K2HfWF12 (Cmmm)

This crystal was built from K2SnWF12 (Cmmm; itself made from KBiF6 by substitution) by replacing Sn by Hf.

How was it computed?
The geometry is from LDA (GPAW, 600 eV cutoff) under symmetry constraints. Single-point runs followed with the hybrid PBE0@PBE (GPAW). Values from the machine-learned potential PET-MAD-S 1.6 follow a separate relaxation.

Computing times, on virtual CPUs of a shared server
Method | k-points | One run
LDA (GPAW) | 5×5×3 | 4.3 min on 4 CPUs
PBE0@PBE (GPAW) | 3×3×2 | 4 min on 4 CPUs
PET-MAD-S 1.6 | n/a | 1.2 s on 1 CPU
One run is the wall time to compute the 16-atom cell from scratch, at fixed geometry with those k-points, plus any analysis of its bands, orbitals and charges, which differs between methods.

Spin-orbit coupling is left out of the properties listed below, though the crystal holds W.

What does the calculation predict?
Band gap (eV): LDA gives 2.27, PBE0@PBE gives 5.44
Formation energy (eV/atom): LDA gives −3.270, PET-MAD-S 1.6 gives −3.319
Volume per atom (Å³): LDA gives 15.69, PET-MAD-S 1.6 gives 17.47

In LDA the valence edge is mainly F p; the conduction edge is mainly W d and F p. Local-orbital PBE in the program CP2K disagrees on the volume per atom, giving 19.24 Å³.

What is known of its stability?
At 0 K, PET-MAD-S 1.6 finds it unstable, with imaginary vibration at the zone centre (down to 39i cm⁻¹).

Where are the atoms?
The crystal is orthorhombic (Cmmm). Its primitive cell in fractional coordinates:
a, b, c = 5.243, 5.243, 9.145 Å; α, β, γ = 90°, 90°, 92.85°
F 0.7253 0.7253 0
F 0.2747 0.2747 0
F 0.2413 0.7587 0.5
F 0.7587 0.2413 0.5
F 0.8191 0.1809 0.1572
F 0.1809 0.8191 0.1572
F 0.1822 0.1822 0.6373
F 0.8178 0.8178 0.6373
F 0.1822 0.1822 0.3627
F 0.8178 0.8178 0.3627
F 0.1809 0.8191 0.8428
F 0.8191 0.1809 0.8428
K 0.5 0.5 0.2027
K 0.5 0.5 0.7973
Hf 0 0 0
W 0 0 0.5